Relaxed structures from a DFT study of interstitial Mo in Nb2O5 (C2/c)

They can include metastable forms and reference structures, such as a clean host or a free molecule. Learned potentials proposed many of the starting structures, and made any amorphous part.

A periodic cell (MoNb20O50, charge +2), relaxed in r2SCAN:
71
Lattice="6.3972 -7.3394 0.0298 -7.8231 -2.4465 5.3619 -4.9713 -7.3394 -5.4214" pbc="T T T"
Nb -0.685 -13.438 -4.086
Nb -3.562 -11.048 -4.102
O -5.344 -6.924 -4.112
Nb -3.563 -6.199 -4.102
O -1.726 -15.034 -3.418
O -1.726 -10.166 -3.441
O 2.122 -11.937 -3.025
O -4.233 -9.514 -2.926
O -7.13 -10.045 -2.558
O -0.672 -12.528 -2.511
O -0.696 -7.641 -2.516
O 3.21 -9.391 -2.051
O -3.233 -11.901 -2.039
O -3.226 -6.968 -2.036
Nb 2.296 -10.99 -1.5
Nb -1.436 -10.92 -1.472
O -6.029 -12.671 -1.354
O 0.45 -10.243 -1.362
Nb -7.801 -8.522 -1.356
Nb -4.25 -8.503 -1.396
O -6.028 -7.788 -1.389
Nb -1.397 -6.118 -1.364
Nb 2.154 -6.066 -1.372
O 0.358 -5.345 -1.381
Nb -4.247 -13.386 -1.336
O -2.439 -14.318 -0.709
O -8.839 -11.862 -0.75
O -2.415 -9.437 -0.731
O 3.955 -6.959 -0.709
O -2.441 -4.521 -0.734
O -4.93 -5.224 -0.364
O -4.949 -10.075 -0.258
O -4.951 -14.996 -0.238
O 1.434 -7.619 -0.222
O 1.412 -2.742 -0.223
O -7.821 -14.378 0.134
O -1.382 -12.007 0.245
O -7.801 -9.517 0.17
O -1.352 -7.071 0.189
O -1.555 -2.154 0.17
Mo 0.338 -11.185 0.536
O -10.333 -10.189 0.639
O -3.906 -7.733 0.647
O -3.907 -12.604 0.666
O 2.446 -5.262 0.691
O -4.147 -2.888 0.733
O -6.711 -11.792 1.333
Nb -8.481 -11.073 1.306
Nb -4.936 -11.012 1.292
O -0.306 -9.432 1.338
Nb -2.185 -8.554 1.316
O -6.767 -6.946 1.301
O -0.385 -4.433 1.341
Nb -2.15 -3.712 1.345
Nb 1.496 -8.402 1.406
Nb -8.587 -6.232 1.363
Nb -5.028 -6.178 1.39
O -3.123 -10.153 1.977
O -9.584 -7.756 1.969
O -3.202 -5.237 1.986
O -5.658 -9.491 2.449
O 0.629 -7.043 2.506
O -5.777 -4.544 2.45
O -2.124 -7.595 2.855
O -8.529 -5.192 2.859
O -4.666 -6.954 3.354
O -4.668 -2.062 3.398
Nb -2.841 -10.945 4.029
Nb -2.841 -6.047 4.01
O -1.048 -10.217 4.064
Nb -5.667 -3.56 4.102

A periodic cell (MoNb48O120, charge +4), relaxed in r2SCAN:
169
Lattice="-12.7944 0 -0.0595 -3.5454 7.3394 -10.813 -3.5454 -7.3394 -10.813" pbc="T T T"
O -17.396 -0.364 -20.986
O -7.458 0.448 -20.278
O -10.312 -0.329 -19.61
O -12.885 0.485 -19.222
O -15.59 -0.259 -18.909
O -11.801 -2.022 -18.265
O -18.12 0.313 -18.256
O -14.591 1.858 -17.852
Nb -9.897 -1.188 -17.679
O -8.145 -0.451 -17.604
Nb -6.383 -1.286 -17.531
Nb -16.506 1.182 -17.504
Nb -12.64 1.295 -17.459
O -10.965 0.377 -16.967
O -17.355 -2.108 -16.937
O -17.336 2.788 -16.93
O -13.511 -0.27 -16.465
O -7.107 -2.749 -16.392
O -7.059 2.151 -16.44
O -9.911 -2.099 -16.065
O -16.279 0.255 -15.993
O -9.939 2.727 -16.014
O -12.471 -2.793 -15.581
O -12.482 2.09 -15.569
O -6.031 -0.372 -15.521
Nb -10.63 -3.573 -14.98
O -8.898 -4.44 -14.883
O -15.27 -2.015 -14.902
Nb -17.072 -1.321 -14.864
Nb -13.513 -1.256 -14.92
O -8.849 0.442 -14.888
Nb -10.604 1.173 -14.866
Nb -7.052 1.185 -14.896
O -15.261 2.894 -14.942
Nb -17.035 3.66 -14.886
Nb -13.503 3.678 -14.881
Nb -7.118 -3.748 -14.833
O -11.677 -0.345 -14.271
O -5.287 -2.849 -14.182
O -5.274 2.089 -14.204
O -11.681 4.529 -14.225
O -14.197 0.287 -13.763
O -7.816 2.726 -13.756
O -14.174 -4.634 -13.747
O -7.786 -2.158 -13.728
O -14.222 5.176 -13.724
O -10.66 -2.705 -13.385
O -17.052 -0.296 -13.355
O -17.076 -5.213 -13.333
O -10.626 2.138 -13.315
O -17.032 4.604 -13.335
O -13.169 -2.08 -12.879
O -13.166 2.816 -12.859
O -6.798 -4.534 -12.817
O -6.762 0.386 -12.843
O -6.781 5.238 -12.822
Nb -11.396 -5.915 -12.504
Nb -7.798 -6.105 -12.167
O -9.624 -5.369 -12.164
Nb -14.205 -3.608 -12.225
O -15.988 -2.911 -12.241
Nb -11.363 -1.133 -12.23
Nb -7.781 -1.143 -12.208
O -9.573 -0.43 -12.235
Nb -14.19 1.263 -12.223
Nb -4.952 1.29 -12.189
O -15.973 2.017 -12.229
Nb -11.352 3.67 -12.21
Nb -7.816 3.681 -12.209
O -9.593 4.434 -12.187
Nb -14.235 6.189 -12.196
Nb -4.983 -3.63 -12.14
Nb -5.008 6.145 -12.136
O -12.357 -4.519 -11.564
O -12.388 0.388 -11.552
O -5.991 -2.082 -11.508
O -6.005 2.818 -11.508
O -12.359 5.297 -11.53
O -8.512 -2.707 -11.071
O -14.919 -0.272 -11.065
O -14.896 -5.176 -11.05
O -8.52 2.159 -11.035
O -14.874 4.619 -11.002
O -8.534 7.077 -10.983
O -11.301 -2.101 -10.681
O -11.298 -6.903 -10.563
O -4.953 -4.604 -10.59
O -4.948 0.312 -10.63
O -11.389 2.765 -10.628
O -4.99 5.17 -10.598
O -13.88 -2.794 -10.198
O -13.899 2.069 -10.152
O -7.475 -5.22 -10.129
O -7.486 -0.361 -10.143
O -7.526 4.535 -10.141
Nb -12.188 5.834 -9.583
Nb -14.947 -6.165 -9.528
Nb -5.695 -6.113 -9.455
O -10.163 -4.397 -9.497
Nb -12.066 -3.557 -9.542
Nb -8.336 -3.57 -9.497
O -3.886 -1.989 -9.462
Nb -14.904 -1.239 -9.522
Nb -5.633 -1.18 -9.482
O -10.305 0.46 -9.5
Nb -12.088 1.179 -9.479
Nb -8.521 1.175 -9.494
O -3.946 2.847 -9.479
Nb -14.972 3.559 -9.513
Nb -5.715 3.591 -9.493
O -10.332 5.395 -9.492
Nb -8.502 6.041 -9.475
Mo -11.105 -6.033 -9.021
O -12.994 -5.322 -8.88
O -6.647 -2.784 -8.791
O -13.096 -0.377 -8.844
O -6.724 2.084 -8.822
O -13.117 4.443 -8.79
O -15.51 -4.64 -8.346
O -9.222 -2.144 -8.333
O -2.836 0.28 -8.298
O -9.236 2.745 -8.347
O -2.829 5.132 -8.284
O -5.688 -5.162 -7.905
O -12.059 -2.747 -7.924
O -5.672 -0.255 -7.921
O -12.091 2.129 -7.921
O -5.715 4.609 -7.944
O -14.581 -2.09 -7.464
O -14.617 2.796 -7.454
O -8.194 -4.497 -7.389
O -8.205 0.373 -7.438
Nb -2.82 -3.606 -6.756
O -4.588 -2.899 -6.767
Nb -12.8 -1.169 -6.776
Nb -9.225 -1.166 -6.785
O -11.008 -0.455 -6.788
O -4.625 1.988 -6.753
Nb -9.252 3.718 -6.81
O -11.044 4.424 -6.803
Nb -6.386 -3.603 -6.723
Nb -2.849 1.244 -6.748
Nb -6.417 1.273 -6.745
Nb -12.805 3.64 -6.729
O -7.417 -2.074 -6.103
O -13.831 0.356 -6.138
O -7.432 2.845 -6.143
O -9.967 2.17 -5.653
O -9.942 -2.726 -5.628
O -3.558 -0.295 -5.586
O -12.794 -2.16 -5.239
O -6.419 0.297 -5.206
O -12.778 2.706 -5.181
O -2.513 -2.831 -4.725
O -8.931 -0.351 -4.725
O -2.529 2.068 -4.688
O -5.347 -1.999 -4.065
Nb -3.555 -1.292 -4.061
O -11.768 0.41 -4.115
Nb -13.564 1.159 -4.06
Nb -10.032 1.163 -4.136
Nb -7.123 -1.252 -4.049
O -8.112 2.105 -3.477
O -1.764 -0.397 -3.371
O -4.268 0.268 -2.889
O -7.113 -0.306 -2.477
O -9.631 0.365 -2.051
O -12.458 -0.452 -1.387
O -2.473 0.363 -0.68

A periodic cell (MoNb48O120, charge +2), relaxed in r2SCAN:
169
Lattice="-12.7944 0 -0.0595 -3.5454 7.3394 -10.813 -3.5454 -7.3394 -10.813" pbc="T T T"
O -17.422 -0.362 -20.98
O -7.466 0.46 -20.282
O -10.28 -0.354 -19.643
Mo -14.594 1.367 -19.542
O -12.793 0.346 -19.26
O -15.546 -0.284 -18.851
O -11.787 -2.057 -18.276
O -18.184 0.323 -18.277
Nb -6.43 -1.261 -17.555
Nb -9.971 -1.182 -17.606
O -8.178 -0.468 -17.595
Nb -16.566 1.241 -17.558
Nb -12.742 1.326 -17.555
O -14.652 1.987 -17.621
O -17.378 -2.103 -16.958
O -10.963 0.377 -16.95
O -17.389 2.842 -16.931
O -13.51 -0.266 -16.486
O -7.119 -2.753 -16.41
O -7.09 2.177 -16.442
O -9.955 -2.16 -16.064
O -16.341 0.261 -16.058
O -9.929 2.741 -16.028
O -12.477 -2.798 -15.571
O -12.459 2.099 -15.557
O -6.068 -0.363 -15.541
O -8.895 -4.438 -14.874
Nb -10.674 -3.686 -14.903
Nb -7.109 -3.735 -14.852
O -15.275 -1.991 -14.919
Nb -17.071 -1.292 -14.903
Nb -13.5 -1.246 -14.942
O -8.866 0.457 -14.902
Nb -10.645 1.173 -14.9
Nb -7.081 1.193 -14.907
O -15.279 2.915 -14.93
Nb -13.5 3.645 -14.91
Nb -17.056 3.669 -14.899
O -11.687 -0.352 -14.267
O -5.295 -2.822 -14.205
O -5.283 2.1 -14.223
O -11.689 4.542 -14.24
O -14.205 -4.608 -13.751
O -14.202 0.295 -13.772
O -7.8 -2.146 -13.743
O -7.813 2.734 -13.748
O -14.218 5.177 -13.744
O -17.069 -5.18 -13.363
O -10.657 -2.708 -13.372
O -17.055 -0.275 -13.388
O -17.05 4.622 -13.352
O -10.648 2.155 -13.349
O -13.174 -2.069 -12.878
O -6.767 0.393 -12.859
O -13.178 2.824 -12.867
O -6.794 -4.515 -12.831
O -6.788 5.259 -12.834
Nb -11.396 -6.047 -12.254
Nb -7.813 -6.069 -12.188
O -9.617 -5.348 -12.187
Nb -14.199 -3.6 -12.229
Nb -4.978 -3.618 -12.152
O -15.988 -2.891 -12.231
Nb -11.364 -1.149 -12.219
Nb -7.787 -1.135 -12.225
O -9.577 -0.424 -12.228
Nb -14.191 1.266 -12.23
Nb -4.957 1.3 -12.201
O -15.973 2.018 -12.237
Nb -11.356 3.68 -12.226
Nb -7.806 3.702 -12.206
O -9.592 4.438 -12.202
Nb -14.241 6.166 -12.214
Nb -5.006 6.167 -12.147
O -12.381 -4.516 -11.557
O -12.395 0.385 -11.554
O -5.997 -2.064 -11.524
O -6.003 2.817 -11.534
O -12.364 5.299 -11.543
O -14.918 -5.168 -11.073
O -8.514 -2.702 -11.085
O -14.925 -0.263 -11.067
O -8.526 2.17 -11.036
O -14.891 4.617 -11.03
O -8.527 7.058 -11.049
O -11.313 -2.117 -10.678
O -11.384 2.751 -10.658
O -4.975 -4.6 -10.616
O -4.953 0.314 -10.649
O -4.98 5.18 -10.618
O -11.319 -6.907 -10.513
O -13.903 -2.789 -10.182
O -7.49 -0.349 -10.156
O -13.899 2.081 -10.164
O -7.5 4.525 -10.153
O -7.492 -5.223 -10.147
Nb -12.156 5.903 -9.589
Nb -14.941 -6.152 -9.55
Nb -5.707 -6.144 -9.46
O -10.182 -4.419 -9.516
Nb -12.093 -3.595 -9.521
Nb -8.353 -3.577 -9.517
O -3.896 -1.976 -9.47
Nb -14.91 -1.235 -9.525
Nb -5.646 -1.183 -9.5
O -10.307 0.467 -9.504
Nb -12.091 1.188 -9.496
Nb -8.521 1.187 -9.5
O -3.939 2.867 -9.493
Nb -14.971 3.577 -9.521
Nb -5.723 3.628 -9.478
O -10.324 5.351 -9.537
Nb -8.519 6.068 -9.516
O -13.074 -5.308 -8.855
O -13.104 -0.361 -8.85
O -6.66 -2.775 -8.821
O -6.728 2.088 -8.821
O -13.12 4.488 -8.824
O -2.772 -4.613 -8.297
O -9.235 -2.145 -8.342
O -2.838 0.294 -8.3
O -9.242 2.733 -8.336
O -2.849 5.138 -8.302
O -12.094 2.156 -7.95
O -5.697 -5.155 -7.925
O -12.072 -2.729 -7.927
O -5.677 -0.25 -7.94
O -5.707 4.607 -7.94
O -14.599 -2.067 -7.47
O -14.616 2.808 -7.472
O -8.204 -4.486 -7.418
O -8.207 0.367 -7.446
Nb -2.851 -3.588 -6.773
O -4.618 -2.87 -6.777
Nb -12.806 -1.162 -6.788
Nb -9.233 -1.167 -6.793
O -11.015 -0.445 -6.8
Nb -6.416 1.277 -6.763
Nb -2.846 1.264 -6.753
O -4.626 1.998 -6.762
Nb -12.811 3.678 -6.761
Nb -9.244 3.719 -6.804
O -11.034 4.428 -6.804
Nb -6.402 -3.615 -6.744
O -7.426 -2.072 -6.117
O -13.828 0.373 -6.143
O -7.441 2.819 -6.126
O -9.951 -2.719 -5.637
O -3.561 -0.278 -5.602
O -9.958 2.172 -5.632
O -12.8 -2.139 -5.246
O -6.411 0.296 -5.224
O -12.787 2.721 -5.222
O -2.53 -2.799 -4.723
O -8.925 -0.351 -4.741
O -2.528 2.083 -4.705
O -5.345 -1.98 -4.069
Nb -7.126 -1.25 -4.068
Nb -3.556 -1.261 -4.066
O -11.736 0.447 -4.089
Nb -13.526 1.172 -4.079
Nb -9.965 1.189 -4.102
O -1.756 -0.369 -3.388
O -8.14 2.087 -3.401
O -4.269 0.3 -2.914
O -7.127 -0.294 -2.5
O -9.639 0.358 -2.029
O -12.46 -0.441 -1.399
O -2.472 0.379 -0.698

A periodic cell (MoNb48O120), relaxed in r2SCAN:
169
Lattice="-12.7944 0 -0.0595 -3.5454 7.3394 -10.813 -3.5454 -7.3394 -10.813" pbc="T T T"
O -17.421 -0.37 -21.01
O -7.443 0.435 -20.261
O -10.274 -0.364 -19.617
O -12.787 0.287 -19.134
O -15.64 -0.265 -18.777
O -18.158 0.365 -18.289
O -11.763 -2.076 -18.246
Nb -9.956 -1.175 -17.575
Nb -6.383 -1.184 -17.571
O -8.169 -0.453 -17.573
Nb -16.358 1.277 -17.613
Nb -12.783 1.272 -17.602
O -14.57 2 -17.61
O -17.373 -2.075 -16.957
O -17.377 2.822 -16.969
O -10.976 0.372 -16.929
O -7.095 -2.728 -16.407
O -13.497 -0.27 -16.446
O -7.106 2.186 -16.42
O -16.348 0.293 -16.077
O -9.948 -2.161 -16.042
O -9.949 2.748 -16.035
O -12.472 -2.803 -15.556
O -12.466 2.091 -15.555
O -6.075 -0.349 -15.53
O -8.878 -4.436 -14.88
Nb -10.664 -3.706 -14.879
Nb -7.093 -3.715 -14.872
O -15.277 -1.979 -14.908
Nb -13.491 -1.252 -14.907
Nb -17.058 -1.248 -14.916
O -8.879 0.468 -14.887
Nb -10.669 1.189 -14.882
Nb -7.096 1.194 -14.885
O -15.275 2.899 -14.905
Nb -17.049 3.631 -14.913
Nb -13.489 3.635 -14.896
O -5.286 -2.796 -14.206
O -11.683 -0.352 -14.235
O -5.295 2.098 -14.21
O -11.681 4.528 -14.237
O -14.213 -4.603 -13.853
O -14.212 0.289 -13.753
O -7.821 -2.162 -13.733
O -7.812 2.738 -13.717
O -14.198 5.169 -13.732
O -17.032 -5.153 -13.353
O -17.064 -0.264 -13.381
O -17.06 4.617 -13.381
O -10.652 -2.723 -13.344
O -10.654 2.169 -13.345
O -13.149 -2.056 -12.887
O -13.182 2.796 -12.851
O -6.777 -4.524 -12.817
O -6.793 0.372 -12.838
O -6.784 5.269 -12.827
Nb -14.071 -3.676 -12.281
Nb -11.341 -6.105 -12.21
Nb -7.782 -6.055 -12.166
O -9.57 -5.344 -12.185
Nb -4.951 -3.572 -12.194
O -15.906 -2.816 -12.237
Nb -11.379 -1.173 -12.183
Nb -7.809 -1.179 -12.203
O -9.597 -0.449 -12.191
Nb -14.212 1.246 -12.199
Nb -4.989 1.28 -12.161
O -15.993 1.987 -12.201
Nb -11.386 3.704 -12.179
Nb -7.812 3.726 -12.183
O -9.597 4.44 -12.184
Nb -14.195 6.18 -12.203
Nb -4.978 6.164 -12.152
O -12.34 -4.531 -11.575
O -6.012 -2.069 -11.53
O -12.396 0.368 -11.534
O -6.013 2.823 -11.511
O -12.397 5.253 -11.547
O -14.91 -5.272 -11.215
O -14.912 -0.321 -11.063
O -8.53 -2.72 -11.027
O -8.539 2.184 -11.02
O -14.922 4.615 -11.05
O -8.515 7.068 -11.013
O -11.354 -7.059 -10.662
O -11.41 -2.165 -10.642
O -5.006 0.312 -10.617
O -11.379 2.728 -10.642
O -4.978 5.178 -10.621
O -4.937 -4.581 -10.502
Mo -15.88 -3.645 -10.267
O -13.907 2.074 -10.155
O -7.474 -5.247 -10.127
O -13.897 -2.931 -10.146
O -7.554 -0.346 -10.146
O -7.504 4.536 -10.134
Nb -14.931 -6.147 -9.475
O -10.279 -4.461 -9.483
Nb -12.049 -3.714 -9.466
Nb -8.507 -3.702 -9.49
O -4.062 -1.996 -9.489
Nb -14.94 -1.249 -9.481
Nb -5.815 -1.179 -9.452
O -10.315 0.463 -9.482
Nb -12.11 1.179 -9.481
Nb -8.555 1.227 -9.472
O -3.918 2.91 -9.455
Nb -14.922 3.631 -9.519
Nb -5.703 3.634 -9.459
O -10.319 5.359 -9.493
Nb -12.119 6.086 -9.498
Nb -8.536 6.074 -9.485
Nb -5.696 -6.17 -9.437
O -13.122 -5.246 -8.857
O -6.739 -2.795 -8.803
O -13.1 -0.373 -8.832
O -6.728 2.094 -8.809
O -13.12 4.529 -8.84
O -2.87 -4.578 -8.293
O -9.247 -2.166 -8.325
O -2.901 0.282 -8.278
O -9.255 2.753 -8.325
O -2.845 5.173 -8.292
O -5.683 -5.186 -7.894
O -12.071 -2.727 -7.936
O -5.695 -0.247 -7.896
O -12.09 2.169 -7.948
O -5.696 4.62 -7.925
O -14.613 2.813 -7.466
O -8.207 -4.523 -7.433
O -14.605 -2.053 -7.436
O -8.216 0.371 -7.438
Nb -6.417 -3.635 -6.769
O -4.627 -2.869 -6.773
Nb -12.79 -1.158 -6.785
Nb -9.227 -1.176 -6.791
O -11.007 -0.438 -6.782
Nb -2.842 1.274 -6.756
Nb -12.814 3.715 -6.796
Nb -9.245 3.733 -6.777
O -11.028 4.45 -6.782
Nb -2.85 -3.547 -6.683
Nb -6.411 1.293 -6.748
O -4.627 2.013 -6.74
O -7.425 -2.078 -6.123
O -13.828 0.371 -6.137
O -7.437 2.83 -6.116
O -9.944 2.152 -5.66
O -9.948 -2.721 -5.62
O -3.558 -0.27 -5.585
O -12.798 -2.16 -5.258
O -12.805 2.734 -5.257
O -6.405 0.289 -5.226
O -2.532 -2.8 -4.715
O -8.912 -0.371 -4.748
O -2.521 2.084 -4.697
O -5.326 -1.992 -4.075
Nb -7.117 -1.276 -4.084
O -11.736 0.446 -4.111
Nb -13.508 1.197 -4.083
Nb -9.946 1.179 -4.117
Nb -3.555 -1.233 -4.041
O -1.74 -0.347 -3.383
O -8.129 2.081 -3.439
O -4.263 0.291 -2.894
O -7.087 -0.292 -2.544
O -9.622 0.367 -2.069
O -12.445 -0.459 -1.414
O -2.433 0.383 -0.681

A periodic cell (MoNb48O120, charge +6), relaxed in r2SCAN:
169
Lattice="-12.7944 0 -0.0595 -3.5454 7.3394 -10.813 -3.5454 -7.3394 -10.813" pbc="T T T"
O -17.341 -0.345 -20.996
O -7.416 0.495 -20.282
Mo -14.454 1.122 -19.825
O -10.307 -0.329 -19.626
O -12.878 0.481 -19.246
O -15.508 -0.198 -18.973
O -11.782 -2.016 -18.282
O -18.035 0.347 -18.3
O -14.516 1.848 -17.812
Nb -9.89 -1.178 -17.691
Nb -6.353 -1.247 -17.556
O -8.127 -0.444 -17.634
Nb -16.452 1.256 -17.514
Nb -12.648 1.399 -17.238
O -17.336 -2.088 -16.955
O -10.957 0.381 -16.929
O -17.313 2.833 -16.932
O -13.494 -0.301 -16.502
O -7.04 2.154 -16.469
O -7.084 -2.719 -16.414
O -9.897 -2.095 -16.085
O -16.262 0.28 -16.032
O -9.951 2.7 -16.028
O -12.46 -2.789 -15.59
O -5.998 -0.353 -15.556
O -12.495 2.103 -15.487
Nb -10.619 -3.571 -14.994
O -8.888 -4.431 -14.903
Nb -7.116 -3.709 -14.852
O -15.255 -2.01 -14.91
Nb -17.055 -1.312 -14.888
Nb -13.501 -1.26 -14.931
O -8.785 0.4 -14.878
Nb -10.505 1.122 -14.874
Nb -6.987 1.21 -14.916
O -15.261 2.917 -14.93
Nb -17.031 3.696 -14.889
Nb -13.546 3.787 -14.812
O -11.647 -0.356 -14.265
O -5.286 -2.826 -14.19
O -5.264 2.106 -14.213
O -11.67 4.531 -14.222
O -14.197 -4.626 -13.789
O -14.171 0.294 -13.781
O -7.817 2.725 -13.794
O -7.797 -2.158 -13.724
O -14.243 5.249 -13.725
O -10.655 -2.711 -13.39
O -17.038 -0.282 -13.382
O -17.074 -5.2 -13.326
O -10.586 2.11 -13.318
O -17.015 4.63 -13.333
O -13.168 -2.083 -12.878
O -13.166 2.835 -12.858
O -6.799 -4.533 -12.826
O -6.75 0.376 -12.848
O -6.771 5.237 -12.833
Nb -11.399 -5.877 -12.519
Nb -14.216 -3.617 -12.276
Nb -11.35 -1.113 -12.265
Nb -11.308 3.619 -12.255
Nb -7.799 -6.088 -12.171
O -9.622 -5.355 -12.154
Nb -4.987 -3.624 -12.15
O -15.998 -2.907 -12.244
Nb -7.765 -1.144 -12.205
O -9.577 -0.434 -12.233
Nb -14.185 1.27 -12.242
Nb -4.939 1.275 -12.185
O -15.962 2.016 -12.23
Nb -7.798 3.66 -12.237
O -9.569 4.434 -12.191
Nb -14.262 6.262 -12.163
Nb -5.027 6.146 -12.139
O -12.365 -4.491 -11.584
O -12.381 0.372 -11.563
O -12.325 5.3 -11.575
O -6.009 -2.077 -11.515
O -5.989 2.81 -11.527
O -14.926 -0.255 -11.069
O -8.513 2.148 -11.06
O -14.854 -5.155 -11.04
O -8.522 -2.722 -11.037
O -14.847 4.658 -11.005
O -8.514 7.058 -10.982
O -11.251 -2.12 -10.677
O -11.224 -6.931 -10.606
O -4.977 -4.589 -10.588
O -4.95 0.303 -10.625
O -11.389 2.783 -10.634
O -4.991 5.177 -10.603
O -13.931 -2.764 -10.175
O -13.889 2.083 -10.169
O -7.501 4.49 -10.171
O -7.515 -5.235 -10.113
O -7.496 -0.364 -10.146
Nb -12.159 5.767 -9.696
Nb -12.209 -3.381 -9.579
Nb -14.911 -6.139 -9.512
Nb -5.686 -6.101 -9.475
O -10.35 -4.493 -9.472
Nb -8.395 -3.599 -9.474
O -3.91 -1.989 -9.458
Nb -5.67 -1.189 -9.488
Nb -14.985 -1.131 -9.479
O -10.312 0.467 -9.517
Nb -12.092 1.201 -9.479
Nb -8.535 1.185 -9.506
O -3.917 2.848 -9.497
Nb -14.952 3.576 -9.525
Nb -5.688 3.571 -9.494
O -10.312 5.411 -9.465
Nb -8.43 5.984 -9.504
O -12.765 -5.277 -8.923
O -6.716 -2.801 -8.81
O -13.11 -0.352 -8.848
O -6.715 2.075 -8.833
O -13.087 4.447 -8.804
O -9.226 2.757 -8.364
O -15.409 -4.609 -8.347
O -9.299 -2.192 -8.326
O -2.871 0.339 -8.3
O -2.797 5.162 -8.302
O -5.703 4.611 -7.962
O -5.7 -5.155 -7.924
O -12.087 -2.682 -7.926
O -5.683 -0.272 -7.923
O -12.084 2.133 -7.914
O -14.6 -2.039 -7.455
O -8.214 0.356 -7.456
O -14.618 2.824 -7.464
O -8.22 -4.531 -7.403
Nb -2.806 -3.569 -6.753
O -4.596 -2.91 -6.785
Nb -9.233 -1.177 -6.795
Nb -12.808 -1.11 -6.76
O -11.003 -0.439 -6.772
Nb -6.433 1.268 -6.764
O -4.643 2.014 -6.764
Nb -9.242 3.724 -6.818
O -11.029 4.437 -6.799
Nb -6.388 -3.608 -6.734
Nb -2.868 1.31 -6.72
Nb -12.787 3.657 -6.73
O -7.432 2.843 -6.152
O -7.422 -2.089 -6.122
O -13.844 0.4 -6.141
O -9.963 2.168 -5.676
O -9.939 -2.735 -5.623
O -3.562 -0.269 -5.596
O -12.799 -2.122 -5.236
O -6.424 0.295 -5.224
O -12.783 2.73 -5.177
O -2.514 -2.817 -4.738
O -8.932 -0.36 -4.738
O -2.533 2.09 -4.7
Nb -10.026 1.158 -4.165
O -5.342 -1.991 -4.082
Nb -3.558 -1.262 -4.07
Nb -7.114 -1.243 -4.056
O -11.772 0.425 -4.127
Nb -13.564 1.18 -4.058
O -8.117 2.114 -3.499
O -1.766 -0.377 -3.38
O -4.273 0.268 -2.887
O -7.115 -0.275 -2.505
O -9.632 0.396 -2.05
O -12.469 -0.41 -1.381
O -2.473 0.376 -0.676
